Relaxed structures: Sn3Ge2C

Biaxial strain was applied to Sn3Ge2C in the (0001) plane. Positive strain is tensile. Indices refer to the conventional cell of the ordered crystal (P3m1). The atoms and the rest of the lattice relaxed, so that the only stress is the imposed one.

Sn3Ge2C (P3m1), unstable to distortion according to a learned potential, relaxed in rev-vdW-DF2 (Quantum ESPRESSO):
{"group": "P3m1", "cell": {"a": 3.537, "c": 12.961}, "sites": [["C", "1a", 0, 0, 0.1231], ["Ge", "1a", 0, 0, 0.2718], ["Ge", "1c", "2/3", "1/3", 0.3775], ["Sn", "1b", "1/3", "2/3", 0.0565], ["Sn", "1b", "1/3", "2/3", 0.8292], ["Sn", "1c", "2/3", "1/3", 0.5919]]}

Sn3Ge2C (P3m1), -1.2% biaxial strain in the (0001) plane, relaxed in rev-vdW-DF2 (Quantum ESPRESSO):
{"group": "P3m1", "cell": {"a": 3.494, "c": 12.999}, "sites": [["C", "1a", 0, 0, 0.123], ["Ge", "1a", 0, 0, 0.2709], ["Ge", "1c", "2/3", "1/3", 0.3788], ["Sn", "1b", "1/3", "2/3", 0.0553], ["Sn", "1b", "1/3", "2/3", 0.829], ["Sn", "1c", "2/3", "1/3", 0.593]]}

Sn3Ge2C (P3m1), -2.4% biaxial strain in the (0001) plane, relaxed in rev-vdW-DF2 (Quantum ESPRESSO):
{"group": "P3m1", "cell": {"a": 3.452, "c": 13.045}, "sites": [["C", "1a", 0, 0, 0.1231], ["Ge", "1a", 0, 0, 0.2701], ["Ge", "1c", "2/3", "1/3", 0.3799], ["Sn", "1b", "1/3", "2/3", 0.0543], ["Sn", "1b", "1/3", "2/3", 0.8291], ["Sn", "1c", "2/3", "1/3", 0.5936]]}

Sn3Ge2C (P3m1), -3.6% biaxial strain in the (0001) plane, relaxed in rev-vdW-DF2 (Quantum ESPRESSO):
{"group": "P3m1", "cell": {"a": 3.41, "c": 13.123}, "sites": [["C", "1a", 0, 0, 0.1229], ["Ge", "1a", 0, 0, 0.2685], ["Ge", "1c", "2/3", "1/3", 0.3815], ["Sn", "1b", "1/3", "2/3", 0.0528], ["Sn", "1b", "1/3", "2/3", 0.8288], ["Sn", "1c", "2/3", "1/3", 0.5956]]}

Sn3Ge2C (P3m1), -3.6% biaxial strain in the (0001) plane, other dimensions held, relaxed in rev-vdW-DF2 (Quantum ESPRESSO):
{"group": "P3m1", "cell": {"a": 3.41, "c": 12.968}, "sites": [["C", "1a", 0, 0, 0.1225], ["Ge", "1a", 0, 0, 0.2697], ["Ge", "1c", "2/3", "1/3", 0.3819], ["Sn", "1b", "1/3", "2/3", 0.0524], ["Sn", "1b", "1/3", "2/3", 0.8274], ["Sn", "1c", "2/3", "1/3", 0.5961]]}
